B5N3As2 (Imm2)

This crystal was modelled from B5P3As2 (Imm2; itself made from BP by substitution) by replacing P by N.

Structure relaxed by r2SCAN in the program VASP. Relaxed separately: the machine-learned potential PET-OMat-S.

Computing times, on virtual CPUs of a shared AMD EPYC server
Method | k-points | One run
r2SCAN (VASP) | 10×10×10 | 4 min on 2 CPUs
LAK (VASP) | 10×10×10 | 11 min on 1 CPU
PET-OMat-S | n/a | under 1 s on 1 CPU
One run is the wall time to compute the 10-atom cell from scratch, at fixed geometry with those k-points, plus any analysis of its bands, orbitals and charges, which differs between methods.

The density of states is a broadened average over interpolated bands, and can be 20% or more from the value at the Fermi level itself.

The crystal is orthorhombic (Imm2). Its primitive cell in POSCAR format:
B5N3As2
1.0
2.9261 0 0
0 0 -4.0284
-1.4631 7.3887 2.0142
B N As
5 3 2
Direct
0.6764 0.7373 0.3527
0.0805 0.0473 0.161
0.5 0.4859 0
0.9195 0.8863 0.839
0.3236 0.3845 0.6473
0.5825 0.8204 0.165
0 0.2292 0
0.4175 0.6554 0.835
0.1941 0.4459 0.3883
0.8059 0.0577 0.6117

At 0 K, PET-OMat-S finds no imaginary vibration in a supercell of 80 atoms.

Method | Formation energy (eV/atom) | Volume per atom (Å³) | Bulk modulus (GPa) | Density of states at E_F (states/eV per atom)
r2SCAN | −0.271 | 8.71 | n/a | 0.02
PET-OMat-S | −0.212 | 8.74 | 197 | n/a

It has no band gap in r2SCAN, and the states at the Fermi level are mainly B p and As p. The tight-binding model GFN1-xTB disagrees on the band gap, giving 1.36 eV.